Relaxed structures: RbSmC2O6

Films of RbSmC2O6 with (001) faces were cut to different thicknesses. Each has the bulk's composition, and bare surfaces. The in-plane lattice was held at the bulk's, and all atoms relaxed.

RbSmC2O6 (C2/c), spin-polarized, relaxed in PBEsol:
{"group": "C2/c", "cell": {"a": 8.687, "b": 9.701, "c": 7.124, "beta": 110.44}, "sites": [["C", "8f", 0.2266, 0.3781, 0.751], ["O", "8f", 0.0843, 0.3835, 0.6057], ["O", "8f", 0.1768, 0.2236, 0.2315], ["O", "8f", 0.2388, 0.022, 0.1226], ["Rb", "4e", 0, 0.1193, 0.75], ["Sm", "4e", 0, 0.4008, 0.25]]}

The (001) surface of RbSmC2O6 (C2/c), 6.7 Å film, spin-polarized, relaxed in PBEsol:
20
Lattice="6.5108 0.0017 0 -0.7184 6.4711 0 0 0 18.2637" pbc="T T F"
O 2.736 4.312 6.511
O 5.291 6.128 6.645
O 5.063 1.61 7.239
Rb 2.081 0.538 7.346
C 5.268 0.363 7.408
C 2.034 3.841 7.485
O 0.751 3.934 7.514
Sm 4.873 3.933 7.571
O 3.953 6.198 8.397
O 2.686 3.276 8.457
O 0.629 0.429 9.807
O 5.155 3.98 9.866
O 1.846 6.242 10.75
Sm 4.234 6.245 10.693
C 0.563 6.334 10.779
Rb 1.234 3.167 10.918
C 4.558 3.343 10.856
O 4.763 2.096 11.025
O 3.817 4.05 11.619
O -0.14 5.864 11.753

The (001) surface of RbSmC2O6 (C2/c), 10.0 Å film, spin-polarized, relaxed in PBEsol:
30
Lattice="6.5108 0.0017 0 -0.7184 6.4711 0 0 0 21.601" pbc="T T F"
O 2.674 4.423 6.502
O 5.249 6.172 6.653
O 5.045 1.654 7.277
C 5.243 0.403 7.441
Rb 2.063 0.534 7.354
C 1.979 3.88 7.443
O 0.698 3.981 7.5
Sm 4.818 3.979 7.552
O 2.638 3.238 8.361
O 3.949 6.234 8.433
O 0.603 0.384 9.901
O 5.049 4.022 9.861
O 1.878 6.165 10.654
Rb 1.209 3.088 10.801
C 4.523 3.332 10.845
C 0.614 6.238 10.756
Sm 4.208 6.232 10.801
O 4.735 2.084 10.947
O 3.829 3.989 11.7
O -0.013 5.639 11.74
O 4.896 0.018 13.168
O 1.218 1.651 13.24
Sm 0.004 5.873 14.049
O 0.264 3.497 14.101
C 0.506 2.235 14.158
Rb 3.841 2.521 14.247
C 3.605 5.847 14.16
O 2.34 5.905 14.324
O 4.383 5.204 14.948
O 0.044 1.484 15.099

The (001) surface of RbSmC2O6 (C2/c), 13.3 Å film, spin-polarized, relaxed in PBEsol:
40
Lattice="6.5108 0.0017 0 -0.7184 6.4711 0 0 0 24.9384" pbc="T T F"
O 2.712 4.385 6.499
O 5.285 6.143 6.653
O 5.077 1.622 7.28
C 5.277 0.371 7.442
Rb 2.096 0.506 7.369
C 2.016 3.85 7.444
O 0.734 3.948 7.497
Sm 4.855 3.948 7.549
O 2.674 3.217 8.369
O 3.984 6.199 8.433
O 0.637 0.349 9.905
O 5.1 3.975 9.855
O 1.913 6.168 10.687
Rb 1.216 3.064 10.795
C 4.546 3.294 10.83
C 0.645 6.218 10.78
Sm 4.246 6.196 10.797
O 4.771 2.05 10.962
O 3.815 3.955 11.649
O 0.015 5.625 11.759
O 4.24 6.403 13.179
O 1.158 1.602 13.289
O 0.202 3.507 13.977
C 0.427 2.263 14.109
Rb 3.756 2.493 14.144
Sm 0.008 5.832 14.141
C 3.609 5.81 14.158
O 2.341 5.86 14.251
O 4.335 5.208 15.033
O -0.127 1.582 15.083
O 0.271 5.83 16.506
O 2.298 2.34 16.569
Sm 0.118 1.609 17.389
O 4.238 1.609 17.442
C 2.957 1.707 17.495
C -0.304 5.186 17.496
Rb 2.877 5.051 17.57
O -0.104 3.935 17.658
O 5.48 5.887 18.286
O 2.261 1.172 18.439
